Hexagonal BaPdS3 from first principles

BaPdS3 was modelled from BaPdO3 (P63/mmc) by replacing O by S.

How was it computed?
Our DFT code relaxed the cell in r2SCAN, with our DFT code's soft PAW datasets, plane waves to 500 eV, Gaussian smearing of 0.1 eV. That geometry also served for the hybrid HSE06 (our DFT code) and the hybrid PBE0+SOC (our DFT code). A copy was also relaxed with PBEsol (our DFT code).

Computing times, on virtual CPUs of a shared AMD EPYC server
Method | k-points | One run
r2SCAN (our DFT code) | 7×7×6 | 69 s on 1 CPU
r2SCAN (VASP) | 7×7×6 | not given
PBEsol (our DFT code) | 7×7×6 | 29 s on 1 CPU
revTPSS (VASP) | 7×7×6 | not given
HSE06 (our DFT code) | 4×4×4 | 56 s on 2 CPUs
PBE0+SOC (our DFT code) | 4×4×4 | 2.8 min on 8 CPUs
PBEsol+DMFT (w2dynamics) | 6×6×6 | not given
One run is the wall time to compute the 10-atom cell from scratch, at fixed geometry with those k-points, plus any analysis of its bands, orbitals and charges, which differs between methods. DMFT's k-points and times are for primitive cells, which can have fewer atoms, and one run covers its bands and all the iterations of its loop.

A machine-learned potential finds that this structure, once disturbed, distorts and gains at least 24 meV per atom. The formation energy's elemental references include the S8 molecule. PBE0 is a global hybrid on PBE. PBE0 typically makes a semiconductor's gap 0.5 eV too wide.

Where are the atoms?
{"space_group": "P63/mmc (No. 194)", "abc_angstrom": [6.681, 6.681, 6.025], "angles": [90, 90, 120], "sites": [["S", "6h", 0.3229, 0.1615, 0.25], ["Pd", "2a", 0, 0, 0], ["Ba", "2c", 0.3333, 0.6667, 0.25]]}

What does the calculation predict?
Property | Method and value
Band gap (eV) | r2SCAN gives 0.32, HSE06 gives 0.90, PBEsol gives 0.00, PBE0+SOC gives 1.49
Formation energy (eV/atom) | r2SCAN gives −1.119, PBEsol gives −1.000
Volume per atom (Å³) | r2SCAN gives 23.29, PBEsol gives 22.11
Harmonic-mean electron mass (m_e) | r2SCAN gives 0.446
Harmonic-mean hole mass (m_e) | r2SCAN gives 0.74
Highest TO phonon at Γ (cm⁻¹) | PBEsol gives 339

In r2SCAN the gap is indirect; the valence edge is mainly S p; the conduction edge is mainly S p and Pd d. Dynamical mean-field theory (PBEsol+DMFT in w2dynamics; U = 5.2 eV and J = 0.7 eV on Pd d; a static U of 3 eV on S p) describes the paramagnet at 600 K. Such results depend on U and J, and a gap is typically 0.6 eV off. The paramagnet is an insulator, whose states are 2% Pd d just below the gap and 23% just above. It has a gap of about 0.4 eV and no large unscreened d moment.

What is known of its stability?
At 0 K, PBEsol finds it unstable against strain.